Computed properties of CdAlCl5 (Immm)

CdAlCl5 was modelled from CuAlF5 (Immm) by replacing Cu by Cd, then replacing F by Cl.

Structure relaxed by HSE06 in the program VASP. Relaxed separately: r2SCAN (VASP) and the machine-learned potential PET-MAD-S 1.6.

Computing times, on virtual CPUs of a shared Intel Xeon server
Method | k-points | One run
HSE06 (VASP) | 4×4×4 | 21 min on 16 CPUs
r2SCAN (VASP) | 6×6×6 | 3.9 min on 4 CPUs
SCAN (VASP) | 6×6×6 | 9.9 min on 2 CPUs
TM (VASP) | 6×6×6 | 2.7 min on 8 CPUs
HSE12 (VASP) | 4×4×4 | 21 min on 16 CPUs
PET-MAD-S 1.6 | n/a | under 1 s on 1 CPU
One run is the wall time to compute the 7-atom cell from scratch, at fixed geometry with those k-points, plus any analysis of its bands, orbitals and charges, which differs between methods. Semilocal runs correct the energies, forces and stresses of HSE06 (VASP) and HSE12 (VASP) for a coarse k-mesh, and a single run's time leaves them out.

A machine-learned potential finds that this structure, once disturbed, distorts and gains at least 123 meV per atom. The HSE06 k-mesh is coarse, which can put its gap about 0.05 eV off.

Property | Method and value
Band gap (eV) | HSE06 gives 2.94, r2SCAN gives 2.27
Formation energy (eV/atom) | HSE06 gives −1.259, r2SCAN gives −1.399, PET-MAD-S 1.6 gives −1.420
Volume per atom (Å³) | HSE06 gives 24.98, r2SCAN gives 24.77, PET-MAD-S 1.6 gives 24.68
Harmonic-mean electron mass (m_e) | r2SCAN gives 0.286
Highest TO phonon at Γ (cm⁻¹) | PET-MAD-S 1.6 gives 342

In HSE06 the gap is indirect; the valence edge is mainly Cl p; the conduction edge is mainly Cd s, Al s and Cl s. Local-orbital optB88-vdW in the program SIESTA disagrees on the band gap, giving 1.27 eV.

At 0 K, PBEsol in the program GPAW finds a vibration that is very soft or unstable.

data_CdAlCl5
_symmetry_space_group_name_H-M 'Immm'
_symmetry_Int_Tables_number 71
_cell_length_a 4.612
_cell_length_b 7.85
_cell_length_c 9.658
_cell_angle_alpha 90
_cell_angle_beta 90
_cell_angle_gamma 90
loop_
_atom_site_label
_atom_site_fract_x
_atom_site_fract_y
_atom_site_fract_z
Cl1 0 0.5 0
Cl2 0.5 0.2053 0
Cl3 0 0 0.2597
Al1 0 0 0.5
Cd1 0 0 0

Al has 6 Cl at 2.31 to 2.32 Å; Cd has 6 Cl at 2.51 to 2.81 Å.